Relaxed structures: Nb8Al

One point defect at a time was put into Nb8Al: Al vacancy; Nb-on-Al antisite; Nb vacancy (next to 1 Al and 13 Nb). The perfect cell has 36 atoms. Its lattice was held, and the atoms relaxed.

A neutral Al vacancy in Nb8Al (Fmmm), 36-atom cell, relaxed in r2SCAN:
{"group": "Immm", "cell": {"a": 9.235, "b": 9.823, "c": 14.135}, "sites": [["Al", "2b", 0, 0.5, 0.5], ["Al", "4f", 0.239, 0, 0.5], ["Nb", "4g", 0, 0.343, 0], ["Nb", "4h", 0, 0.1802, 0.5], ["Nb", "4i", 0, 0, 0.3416], ["Nb", "4j", 0, 0.5, 0.1633], ["Nb", "8l", 0, 0.1579, 0.1614], ["Nb", "8l", 0, 0.332, 0.3326], ["Nb", "8m", 0.2444, 0.5, 0.3336], ["Nb", "8n", 0.2402, 0.1645, 0], ["Nb", "16o", 0.2491, 0.3308, 0.1641]]}

A neutral Al vacancy in Nb8Al (Fmmm), 36-atom cell, relaxed in PBEsol:
{"group": "Immm", "cell": {"a": 9.174, "b": 9.715, "c": 14.01}, "sites": [["Al", "2b", 0, 0.5, 0.5], ["Al", "4f", 0.2396, 0, 0.5], ["Nb", "4g", 0, 0.3416, 0], ["Nb", "4h", 0, 0.1805, 0.5], ["Nb", "4i", 0, 0, 0.3411], ["Nb", "4j", 0, 0.5, 0.1633], ["Nb", "8l", 0, 0.1593, 0.162], ["Nb", "8l", 0, 0.3319, 0.3321], ["Nb", "8m", 0.2452, 0.5, 0.3334], ["Nb", "8n", 0.2403, 0.1642, 0], ["Nb", "16o", 0.2494, 0.3308, 0.1646]]}

A neutral Nb-on-Al antisite in Nb8Al (Fmmm), 36-atom cell, relaxed in r2SCAN:
{"group": "Immm", "cell": {"a": 9.235, "b": 9.823, "c": 14.135}, "sites": [["Al", "2b", 0, 0.5, 0.5], ["Al", "4f", 0.2459, 0, 0.5], ["Nb", "2a", 0, 0, 0], ["Nb", "4g", 0, 0.3339, 0], ["Nb", "4h", 0, 0.1749, 0.5], ["Nb", "4i", 0, 0, 0.341], ["Nb", "4j", 0, 0.5, 0.1616], ["Nb", "8l", 0, 0.1642, 0.1661], ["Nb", "8l", 0, 0.3329, 0.3314], ["Nb", "8m", 0.247, 0.5, 0.3366], ["Nb", "8n", 0.25, 0.1694, 0], ["Nb", "16o", 0.2483, 0.334, 0.1653]]}

A neutral Nb-on-Al antisite in Nb8Al (Fmmm), 36-atom cell, relaxed in PBEsol:
{"group": "Immm", "cell": {"a": 9.174, "b": 9.715, "c": 14.01}, "sites": [["Al", "2b", 0, 0.5, 0.5], ["Al", "4f", 0.2457, 0, 0.5], ["Nb", "2a", 0, 0, 0], ["Nb", "4g", 0, 0.3338, 0], ["Nb", "4h", 0, 0.1756, 0.5], ["Nb", "4i", 0, 0, 0.3405], ["Nb", "4j", 0, 0.5, 0.162], ["Nb", "8l", 0, 0.1646, 0.1662], ["Nb", "8l", 0, 0.3325, 0.331], ["Nb", "8m", 0.2472, 0.5, 0.3363], ["Nb", "8n", 0.2496, 0.1698, 0], ["Nb", "16o", 0.2489, 0.3338, 0.1657]]}

A neutral Nb vacancy (next to 1 Al and 13 Nb) in Nb8Al (Fmmm), 36-atom cell, relaxed in r2SCAN:
35
Lattice="-9.235 0 0 4.6175 4.9116 -7.0677 -4.6175 -4.9116 -7.0677" pbc="T T T"
Al -4.618 0.016 -14.088
Nb -9.235 -1.601 -11.827
Nb -6.845 0.08 -11.846
Nb -2.391 0.08 -11.846
Nb 0 1.575 -11.795
Nb -4.618 -1.605 -11.732
Nb -9.235 -3.286 -9.393
Nb -6.945 -1.606 -9.416
Nb -2.29 -1.606 -9.416
Nb -7.021 1.611 -9.384
Nb -2.214 1.611 -9.384
Nb -9.235 -0.02 -9.315
Nb -4.618 -0.005 -9.348
Nb -4.618 1.71 -7.169
Nb -11.57 -3.225 -7.146
Nb -6.9 -3.225 -7.146
Nb -4.618 -1.673 -7.042
Al -6.953 -0.019 -7.039
Al -2.282 -0.019 -7.039
Nb 0 1.684 -7.036
Nb -2.301 3.255 -7.03
Nb 2.301 3.255 -7.03
Nb -9.235 -1.849 -6.78
Nb -4.618 0.004 -4.818
Nb 0 0.059 -4.772
Nb -6.911 -1.635 -4.709
Nb -2.324 -1.635 -4.709
Nb -6.875 1.658 -4.706
Nb -2.36 1.658 -4.706
Nb -9.235 -1.73 -2.589
Nb -4.618 -1.611 -2.368
Nb 0 1.633 -2.373
Nb -6.939 -0.01 -2.305
Nb -2.296 -0.01 -2.305
Al -9.235 -0.06 -0.114

A neutral Nb vacancy (next to 1 Al and 13 Nb) in Nb8Al (Fmmm), 36-atom cell, relaxed in PBEsol:
35
Lattice="-9.1739 0 0 4.587 4.8573 -7.0049 -4.587 -4.8573 -7.0049" pbc="T T T"
Al -4.587 0.025 -13.952
Nb -9.174 -1.587 -11.714
Nb -6.81 0.071 -11.738
Nb -2.364 0.071 -11.738
Nb 0 1.573 -11.681
Nb -4.587 -1.591 -11.628
Nb -9.174 -3.249 -9.314
Nb -6.897 -1.594 -9.337
Nb -2.277 -1.594 -9.337
Nb -4.587 -0.006 -9.268
Nb -6.965 1.596 -9.309
Nb -2.209 1.596 -9.309
Nb -9.174 -0.019 -9.237
Nb -11.494 -3.184 -7.079
Nb -6.854 -3.184 -7.079
Nb -4.587 1.695 -7.101
Nb -4.587 -1.658 -6.98
Al -6.904 -0.015 -6.982
Al -2.27 -0.015 -6.982
Nb 0 1.666 -6.976
Nb -2.284 3.214 -6.969
Nb 2.284 3.214 -6.969
Nb -9.174 -1.82 -6.742
Nb -4.587 0.004 -4.77
Nb -6.865 -1.619 -4.667
Nb -2.309 -1.619 -4.667
Nb 0 0.047 -4.728
Nb -6.835 1.64 -4.662
Nb -2.339 1.64 -4.662
Nb -9.174 -1.711 -2.554
Nb 0 1.613 -2.356
Nb -4.587 -1.598 -2.347
Nb -6.891 -0.009 -2.286
Nb -2.283 -0.009 -2.286
Al -9.174 -0.055 -0.101
